Relaxed structures: Ge2SiN4

In Ge2SiN4, every Si atom was replaced by Sn or Hf. Each began in the structure of Ge2SiN4, and the atoms and the lattice relaxed within its symmetry.

Ge2HfN4 (R3m), relaxed in PBE (Quantum ESPRESSO):
{"group": "R3m", "cell": {"a": 6.075, "c": 15.223}, "sites": [["Ge", "3a", 0, 0, 0.7424], ["Ge", "9b", 0.1698, 0.3397, 0.957], ["Hf", "3a", 0, 0, 0.1237], ["Hf", "3a", 0, 0, 0.4994], ["N", "3a", 0, 0, 0.3592], ["N", "3a", 0, 0, 0.8891], ["N", "9b", 0.0221, 0.511, 0.8839], ["N", "9b", 0.171, 0.342, 0.7045]]}
